Relaxed structures: UCoP2

Films of UCoP2 with (100) faces were cut to different thicknesses. Each has the bulk's composition, and bare surfaces. Indices refer to the conventional cell of the ordered crystal (P4/nmm). The in-plane lattice was held at the bulk's, and all atoms relaxed.

UCoP2 (P4/nmm), spin-polarized, relaxed in PBEsol:
{"group": "P4/nmm", "origin": 2, "cell": {"a": 3.647, "c": 9.081}, "sites": [["Co", "2b", 0.25, 0.75, 0.5], ["P", "2a", 0.25, 0.75, 0], ["P", "2c", 0.25, 0.25, 0.3555], ["U", "2c", 0.25, 0.25, 0.7635]]}

UCoP2 (P4/nmm), spin-polarized, relaxed in r2SCAN (doubtful):
{"group": "P4/nmm", "origin": 2, "cell": {"a": 3.644, "c": 9.693}, "sites": [["Co", "2b", 0.25, 0.75, 0.5], ["P", "2a", 0.25, 0.75, 0], ["P", "2c", 0.25, 0.25, 0.3695], ["U", "2c", 0.25, 0.25, 0.7669]]}

The (100) surface of UCoP2 (P4/nmm), 3.6 Å film, spin-polarized, relaxed in PBEsol:
8
Lattice="3.6464 0 0 0 9.0814 0 0 0 14.8232" pbc="T T F"
P 1.823 5.117 5.943
Co 0 4.209 6.651
P 0 0.269 6.778
U 1.823 2.369 7.282
U 0 6.712 7.542
P 1.823 8.813 8.046
Co 1.823 4.872 8.172
P 0 3.964 8.881

The (100) surface of UCoP2 (P4/nmm), 3.6 Å film, spin-polarized, relaxed in r2SCAN (doubtful):
8
Lattice="3.6435 0 0 0 9.6929 0 0 0 14.8232" pbc="T T F"
P 1.822 5.319 5.919
Co 0 4.492 6.673
P 0 0.176 6.75
U 1.822 2.557 7.293
U 0 7.136 7.53
P 1.822 9.517 8.073
Co 1.822 5.201 8.15
P 0 4.374 8.904

The (100) surface of UCoP2 (P4/nmm), 5.5 Å film, spin-polarized, relaxed in PBEsol:
12
Lattice="3.6464 0 0 0 9.0814 0 0 0 16.6465" pbc="T T F"
P 1.823 5.628 6.443
U 1.823 2.277 6.452
Co 0 4.515 6.644
P 0 0.149 6.661
P 1.823 0.15 8.323
P 0 3.128 8.323
Co 1.823 4.464 8.323
U 0 6.906 8.323
P 0 0.149 9.986
Co 0 4.515 10.002
U 1.823 2.277 10.195
P 1.823 5.628 10.203

The (100) surface of UCoP2 (P4/nmm), 7.3 Å film, spin-polarized, relaxed in PBEsol:
16
Lattice="3.6464 0 0 0 9.0814 0 0 0 18.4697" pbc="T T F"
P 1.823 5.397 6.414
P 0 0.302 6.612
U 1.823 2.316 6.629
Co 0 4.24 6.761
U 0 6.961 7.999
P 1.823 0.102 8.394
Co 1.823 4.388 8.399
P 0 3.027 8.617
P 1.823 6.054 9.853
Co 0 4.693 10.071
P 0 8.979 10.076
U 1.823 2.12 10.471
Co 1.823 4.841 11.709
U 0 6.766 11.841
P 1.823 8.779 11.858
P 0 3.684 12.056
